Relaxed structures: La3Zn2Ga

In La3Zn2Ga, one Zn atom in 8 was replaced by Li or Ag. All runs used one cell of 24 atoms, in which the atoms and the lattice relaxed.

La3Zn2Ga (P4/mmm), relaxed in PBEsol:
{"group": "P4/mmm", "cell": {"a": 3.679, "c": 11.182}, "sites": [["Ga", "1d", 0.5, 0.5, 0.5], ["La", "1a", 0, 0, 0], ["La", "2g", 0, 0, 0.3341], ["Zn", "2h", 0.5, 0.5, 0.1641]]}

La3Zn2Ga (P4/mmm), relaxed in r2SCAN+SOC:
{"group": "P4/mmm", "cell": {"a": 3.74, "c": 11.393}, "sites": [["Ga", "1d", 0.5, 0.5, 0.5], ["La", "1a", 0, 0, 0], ["La", "2g", 0, 0, 0.3341], ["Zn", "2h", 0.5, 0.5, 0.1625]]}

La3Zn2Ga (P4/mmm), relaxed in HSE06:
{"group": "P4/mmm", "cell": {"a": 3.752, "c": 11.497}, "sites": [["Ga", "1d", 0.5, 0.5, 0.5], ["La", "1a", 0, 0, 0], ["La", "2g", 0, 0, 0.3355], ["Zn", "2h", 0.5, 0.5, 0.1623]]}

La3Zn2Ga (P4/mmm), relaxed in HISS:
{"group": "P4/mmm", "cell": {"a": 3.757, "c": 11.53}, "sites": [["Ga", "1d", 0.5, 0.5, 0.5], ["La", "1a", 0, 0, 0], ["La", "2g", 0, 0, 0.3358], ["Zn", "2h", 0.5, 0.5, 0.1621]]}

Li substituting for Zn in La3Zn2Ga (P4/mmm), 1 in 8, relaxed in r2SCAN:
{"group": "I4mm", "cell": {"a": 7.493, "c": 22.877}, "sites": [["Ga", "2a", 0, 0, 0.0012], ["Ga", "2a", 0, 0, 0.4986], ["Ga", "4b", 0, 0.5, 0.0006], ["La", "8c", 0.2397, 0.2397, 0.7479], ["La", "8c", 0.2457, 0.2457, 0.9191], ["La", "8c", 0.2479, 0.2479, 0.0828], ["Li", "2a", 0, 0, 0.3288], ["Zn", "2a", 0, 0, 0.1758], ["Zn", "2a", 0, 0, 0.6631], ["Zn", "2a", 0, 0, 0.8336], ["Zn", "4b", 0, 0.5, 0.1682], ["Zn", "4b", 0, 0.5, 0.331]]}

Li substituting for Zn in La3Zn2Ga (P4/mmm), 1 in 8, relaxed in PBEsol:
{"group": "I4mm", "cell": {"a": 7.374, "c": 22.434}, "sites": [["Ga", "2a", 0, 0, 0.0016], ["Ga", "2a", 0, 0, 0.4982], ["Ga", "4b", 0, 0.5, 0.0005], ["La", "8c", 0.2418, 0.2418, 0.7479], ["La", "8c", 0.2456, 0.2456, 0.919], ["La", "8c", 0.2487, 0.2487, 0.0829], ["Li", "2a", 0, 0, 0.3311], ["Zn", "2a", 0, 0, 0.173], ["Zn", "2a", 0, 0, 0.6637], ["Zn", "2a", 0, 0, 0.8335], ["Zn", "4b", 0, 0.5, 0.1674], ["Zn", "4b", 0, 0.5, 0.3319]]}

Li substituting for Zn in La3Zn2Ga (P4/mmm), 1 in 8, relaxed in r2SCAN+SOC:
{"group": "I4mm", "cell": {"a": 7.493, "c": 22.873}, "sites": [["Ga", "2a", 0, 0, 0.0012], ["Ga", "2a", 0, 0, 0.4987], ["Ga", "4b", 0, 0.5, 0.0006], ["La", "8c", 0.2398, 0.2398, 0.7479], ["La", "8c", 0.2458, 0.2458, 0.9191], ["La", "8c", 0.2479, 0.2479, 0.0828], ["Li", "2a", 0, 0, 0.3288], ["Zn", "2a", 0, 0, 0.1758], ["Zn", "2a", 0, 0, 0.6631], ["Zn", "2a", 0, 0, 0.8336], ["Zn", "4b", 0, 0.5, 0.1682], ["Zn", "4b", 0, 0.5, 0.331]]}

Li substituting for Zn in La3Zn2Ga (P4/mmm), 1 in 8, relaxed in HSE06:
{"group": "I4mm", "cell": {"a": 7.516, "c": 23.069}, "sites": [["Ga", "2a", 0, 0, 0.0012], ["Ga", "2a", 0, 0, 0.4997], ["Ga", "4b", 0, 0.5, 0.0008], ["La", "8c", 0.2398, 0.2398, 0.7473], ["La", "8c", 0.2465, 0.2465, 0.9199], ["La", "8c", 0.2479, 0.2479, 0.0824], ["Li", "2a", 0, 0, 0.3285], ["Zn", "2a", 0, 0, 0.1757], ["Zn", "2a", 0, 0, 0.6629], ["Zn", "2a", 0, 0, 0.8337], ["Zn", "4b", 0, 0.5, 0.168], ["Zn", "4b", 0, 0.5, 0.331]]}

Li substituting for Zn in La3Zn2Ga (P4/mmm), 1 in 8, relaxed in HISS:
{"group": "I4mm", "cell": {"a": 7.527, "c": 23.119}, "sites": [["Ga", "2a", 0, 0, 0.0012], ["Ga", "2a", 0, 0, 0.4999], ["Ga", "4b", 0, 0.5, 0.0009], ["La", "8c", 0.2392, 0.2392, 0.7473], ["La", "8c", 0.2464, 0.2464, 0.92], ["La", "8c", 0.2477, 0.2477, 0.0823], ["Li", "2a", 0, 0, 0.3283], ["Zn", "2a", 0, 0, 0.176], ["Zn", "2a", 0, 0, 0.6625], ["Zn", "2a", 0, 0, 0.8339], ["Zn", "4b", 0, 0.5, 0.1681], ["Zn", "4b", 0, 0.5, 0.3309]]}

Ag substituting for Zn in La3Zn2Ga (P4/mmm), 1 in 8, relaxed in r2SCAN:
{"group": "I4mm", "cell": {"a": 7.493, "c": 22.808}, "sites": [["Ag", "2a", 0, 0, 0.3302], ["Ga", "2a", 0, 0, 0.5017], ["Ga", "2a", 0, 0, 0], ["Ga", "4b", 0, 0.5, 0.0007], ["La", "8c", 0.2438, 0.2438, 0.7485], ["La", "8c", 0.2485, 0.2485, 0.9184], ["La", "8c", 0.2488, 0.2488, 0.0831], ["Zn", "2a", 0, 0, 0.1688], ["Zn", "2a", 0, 0, 0.6654], ["Zn", "2a", 0, 0, 0.8331], ["Zn", "4b", 0, 0.5, 0.1683], ["Zn", "4b", 0, 0.5, 0.3311]]}

Ag substituting for Zn in La3Zn2Ga (P4/mmm), 1 in 8, relaxed in PBEsol:
{"group": "I4mm", "cell": {"a": 7.373, "c": 22.38}, "sites": [["Ag", "2a", 0, 0, 0.3324], ["Ga", "2a", 0, 0, 0.0008], ["Ga", "2a", 0, 0, 0.501], ["Ga", "4b", 0, 0.5, 0.0009], ["La", "8c", 0.2461, 0.2461, 0.7484], ["La", "8c", 0.2481, 0.2481, 0.9184], ["La", "8c", 0.2497, 0.2497, 0.0833], ["Zn", "2a", 0, 0, 0.1667], ["Zn", "2a", 0, 0, 0.6661], ["Zn", "2a", 0, 0, 0.8325], ["Zn", "4b", 0, 0.5, 0.1674], ["Zn", "4b", 0, 0.5, 0.3318]]}

Ag substituting for Zn in La3Zn2Ga (P4/mmm), 1 in 8, relaxed in r2SCAN+SOC:
{"group": "I4mm", "cell": {"a": 7.492, "c": 22.805}, "sites": [["Ag", "2a", 0, 0, 0.3302], ["Ga", "2a", 0, 0, 0.5017], ["Ga", "2a", 0, 0, 0], ["Ga", "4b", 0, 0.5, 0.0007], ["La", "8c", 0.2439, 0.2439, 0.7486], ["La", "8c", 0.2485, 0.2485, 0.9184], ["La", "8c", 0.2488, 0.2488, 0.0831], ["Zn", "2a", 0, 0, 0.1687], ["Zn", "2a", 0, 0, 0.6655], ["Zn", "2a", 0, 0, 0.8331], ["Zn", "4b", 0, 0.5, 0.1683], ["Zn", "4b", 0, 0.5, 0.3311]]}

Ag substituting for Zn in La3Zn2Ga (P4/mmm), 1 in 8, relaxed in HSE06:
{"group": "I4mm", "cell": {"a": 7.518, "c": 22.991}, "sites": [["Ag", "2a", 0, 0, 0.3294], ["Ga", "2a", 0, 0, 0.0003], ["Ga", "2a", 0, 0, 0.5021], ["Ga", "4b", 0, 0.5, 0.001], ["La", "8c", 0.2418, 0.2418, 0.7481], ["La", "8c", 0.2485, 0.2485, 0.9193], ["La", "8c", 0.2486, 0.2486, 0.0827], ["Zn", "2a", 0, 0, 0.1698], ["Zn", "2a", 0, 0, 0.6641], ["Zn", "2a", 0, 0, 0.8338], ["Zn", "4b", 0, 0.5, 0.1681], ["Zn", "4b", 0, 0.5, 0.3309]]}

Ag substituting for Zn in La3Zn2Ga (P4/mmm), 1 in 8, relaxed in HISS:
{"group": "I4mm", "cell": {"a": 7.527, "c": 23.048}, "sites": [["Ag", "2a", 0, 0, 0.3289], ["Ga", "2a", 0, 0, 0.0004], ["Ga", "2a", 0, 0, 0.502], ["Ga", "4b", 0, 0.5, 0.001], ["La", "8c", 0.2412, 0.2412, 0.7481], ["La", "8c", 0.2483, 0.2483, 0.9194], ["La", "8c", 0.2485, 0.2485, 0.0826], ["Zn", "2a", 0, 0, 0.1705], ["Zn", "2a", 0, 0, 0.6639], ["Zn", "2a", 0, 0, 0.8339], ["Zn", "4b", 0, 0.5, 0.1683], ["Zn", "4b", 0, 0.5, 0.3307]]}
